HfOsCoGa (F-43m)

This crystal was built from HfFeCoGa (F-43m) by replacing Fe by Os.

The geometry is from r2SCAN (our DFT code, 500 eV cutoff) under symmetry constraints. Single-point runs followed with RPA@r2SCAN (VASP). Values from PBEsol (VASP) and the machine-learned potential PET-OMat-S follow a separate relaxation.

Computing times, on virtual CPUs of a shared AMD EPYC server
Method | k-points | One run
r2SCAN (our DFT code) | 11×11×11 | 42 s on 1 CPU
r2SCAN (VASP) | 11×11×11 | not given
PBEsol (VASP) | 11×11×11 | not given
mBEEF (VASP) | 11×11×11 | not given
revTPSS (VASP) | 11×11×11 | not given
HSE06 (our DFT code) | 9×9×9 | 48 s on 4 CPUs
RPA@r2SCAN (VASP) | n/a | not given
PET-OMat-S | n/a | under 1 s on 1 CPU
PBEsol+DMFT (w2dynamics) | 18×18×18 | not given
One run is the wall time to compute the 4-atom cell from scratch, at fixed geometry with those k-points, plus any analysis of its bands, orbitals and charges, which differs between methods. The RPA's time for a cell covers about twenty starts of its program, on the primitive cell and several k-meshes, which count as one run. DMFT's k-points and times are for primitive cells, which can have fewer atoms, and one run covers its bands and all the iterations of its loop.

The properties listed below are for a state with no moment on Co. The RPA's numerical error is about 5 meV per atom in a crystal with a clear gap and 15 in one without, or at times three times that, so it doesn't resolve smaller differences. Its formation energies count from magnetic elements whose own energies can be 0.1 to 0.2 eV per atom off. The Fermi velocity is from interpolated bands, which at times puts it 10 to 20% too low. The density of states is a broadened average over interpolated bands, and can be 20% or more from the value at the Fermi level itself.

The crystal is cubic (F-43m). Its primitive cell in POSCAR format:
HfOsCoGa
1.0
0 3.0738 3.0738
3.0738 0 3.0738
3.0738 3.0738 0
Os Co Ga Hf
1 1 1 1
Direct
0.75 0.75 0.75
0.25 0.25 0.25
0.5 0.5 0.5
0 0 0

At 0 K, r2SCAN finds no imaginary vibration at the zone centre.

Property | r2SCAN | PBEsol | RPA@r2SCAN | PET-OMat-S
Formation energy (eV/atom) | −0.394 | −0.427 | −0.407 | −0.398
Volume per atom (Å³) | 14.52 | 14.31 | n/a | 14.84
Bulk modulus (GPa) | n/a | 221 | n/a | 191
Density of states at E_F (states/eV per atom) | 0.22 | 0.26 | n/a | n/a
Shear modulus (GPa) | n/a | 95 | n/a | 77
Debye temperature from elasticity (K) | n/a | 353 | n/a | 319
Highest phonon at Γ (cm⁻¹) | 215 | 209 | n/a | 193
Mean Fermi velocity (10⁵ m/s) | 2.2 | 2.5 | n/a | n/a

It has no band gap in r2SCAN. In VASP, r2SCAN gives a formation energy of −0.437 eV/atom. The hybrid HSE06 in our DFT code disagrees on the shear modulus, giving 122 GPa. Dynamical mean-field theory (PBEsol+DMFT in w2dynamics; U = 7.3 eV and J = 0.88 eV on Co d) describes the paramagnet at 600 K. Such results depend on U and J. The paramagnet is a Fermi liquid. It has a mass enhancement of 1.4 and no large unscreened d moment.